Monoclinic Rb2Li2ThO4 from first principles

This crystal was built from Rb2Na2ThO4 (C2/m) by replacing Na by Li.

The geometry is from r2SCAN (our DFT code, 500 eV cutoff) under symmetry constraints. Single-point runs followed with the hybrid HSE06 (VASP). Values from PBEsol (our DFT code) and the machine-learned potential SevenNet-l3i5 follow a separate relaxation.

Computing times, on virtual CPUs of a shared AMD EPYC server
Method | k-points | One run
r2SCAN (our DFT code) | 6×6×6 | 62 s on 1 CPU
PBEsol (our DFT code) | 6×6×6 | 43 s on 1 CPU
mBEEF (VASP) | 6×6×6 | not given
r2SCAN+D4 (our DFT code) | 6×6×6 | 36 s on 1 CPU
DD-r2SCANH (VASP) | 4×4×4 | not given
HSE06 (VASP) | 4×4×4 | not given
SevenNet-l3i5 | n/a | under 1 s on 1 CPU
One run is the wall time to compute the 9-atom cell from scratch, at fixed geometry with those k-points, plus any analysis of its bands, orbitals and charges, which differs between methods. One run of DD-r2SCANH (VASP) leaves out the run for its permittivity.

Spin-orbit coupling is left out of the properties listed below, though the crystal holds Th.

The crystal is monoclinic (C2/m). Its primitive cell in POSCAR format:
Rb2Li2ThO4
1.0
0 -3.6688 0
-6.4896 1.8344 0.0069
-0.7007 1.8344 -6.4898
O Li Rb Th
4 2 2 1
Direct
0.7862 0.8936 0.6788
0.2138 0.1064 0.3212
0.5465 0.2116 0.8814
0.4535 0.7884 0.1186
0.6685 0.9513 0.3858
0.3315 0.0487 0.6142
0.845 0.4385 0.2516
0.155 0.5615 0.7484
0 0 0

Th has 6 O at 2.28 to 2.37 Å.

Property | r2SCAN | HSE06 | PBEsol | SevenNet-l3i5
Band gap (eV) | 3.34 | 4.28 | 2.81 | n/a
Formation energy (eV/atom) | −2.463 | n/a | −2.317 | −2.281
Volume per atom (Å³) | 17.17 | n/a | 16.89 | 17.58
Mean static permittivity | 10.7 | n/a | 10.9 | n/a
Bulk modulus (GPa) | n/a | n/a | 53 | 49
Harmonic-mean electron mass (m_e) | 0.531 | n/a | 0.502 | n/a
Mean electronic permittivity | 3.08 | n/a | 3.33 | n/a

In r2SCAN the valence edge is mainly O p. The hybrid DD-r2SCANH in the program VASP disagrees on the band gap, giving 5.85 eV.

At 0 K, r2SCAN finds no imaginary vibration at the zone centre.